Relaxed structures: Ru3CuCo3

In Ru3CuCo3, every Cu atom was replaced by Al, Ni or Ag. Each began in the structure of Ru3CuCo3, and the atoms and the lattice relaxed within its symmetry.

Ru3AlCo3 (R3m), spin-polarized, not the ground state, relaxed in r2SCAN (doubtful):
{"group": "R3m", "cell": {"a": 2.675, "c": 43.565}, "sites": [["Al", "3a", 0, 0, 0.1433], ["Co", "3a", 0, 0, 0.2842], ["Co", "3a", 0, 0, 0.5725], ["Co", "3a", 0, 0, 0.7142], ["Ru", "3a", 0, 0, 0.4286], ["Ru", "3a", 0, 0, 0.8582], ["Ru", "3a", 0, 0, 0.999]]}

Ru3NiCo3 (R3m), spin-polarized, relaxed in PBEsol:
{"group": "R3m", "cell": {"a": 2.573, "c": 43.191}, "sites": [["Co", "3a", 0, 0, 0.2843], ["Co", "3a", 0, 0, 0.5728], ["Co", "3a", 0, 0, 0.7139], ["Ni", "3a", 0, 0, 0.1432], ["Ru", "3a", 0, 0, 0.4279], ["Ru", "3a", 0, 0, 0.8584], ["Ru", "3a", 0, 0, 0.9994]]}

Ru3NiCo3 (R3m), spin-polarized, relaxed in r2SCAN (doubtful):
{"group": "R3m", "cell": {"a": 2.603, "c": 43.949}, "sites": [["Co", "3a", 0, 0, 0.2854], ["Co", "3a", 0, 0, 0.4279], ["Co", "3a", 0, 0, 0.7159], ["Ni", "3a", 0, 0, 0.8567], ["Ru", "3a", 0, 0, 0.0008], ["Ru", "3a", 0, 0, 0.1424], ["Ru", "3a", 0, 0, 0.5709]]}

Ru3AgCo3 (R3m), spin-polarized, relaxed in r2SCAN (doubtful):
{"group": "R3m", "cell": {"a": 2.652, "c": 45.683}, "sites": [["Ag", "3a", 0, 0, 0.1433], ["Co", "3a", 0, 0, 0.2853], ["Co", "3a", 0, 0, 0.5753], ["Co", "3a", 0, 0, 0.7114], ["Ru", "3a", 0, 0, 0.4228], ["Ru", "3a", 0, 0, 0.8639], ["Ru", "3a", 0, 0, 0.998]]}

Ru3AgCo3 (R3m), held on the lattice of Ru3CuCo3, spin-polarized, relaxed in PBEsol:
{"group": "R3m", "cell": {"a": 2.579, "c": 43.51}, "sites": [["Ag", "3a", 0, 0, 0.8567], ["Co", "3a", 0, 0, 0.2888], ["Co", "3a", 0, 0, 0.4245], ["Co", "3a", 0, 0, 0.7148], ["Ru", "3a", 0, 0, 0.0018], ["Ru", "3a", 0, 0, 0.136], ["Ru", "3a", 0, 0, 0.5774]]}

Ru3AgCo3 (R3m), held on the lattice of Ru3CuCo3, spin-polarized, relaxed in r2SCAN (doubtful):
{"group": "R3m", "cell": {"a": 2.611, "c": 44.336}, "sites": [["Ag", "3a", 0, 0, 0.1432], ["Co", "3a", 0, 0, 0.2852], ["Co", "3a", 0, 0, 0.5754], ["Co", "3a", 0, 0, 0.7115], ["Ru", "3a", 0, 0, 0.423], ["Ru", "3a", 0, 0, 0.8635], ["Ru", "3a", 0, 0, 0.9982]]}
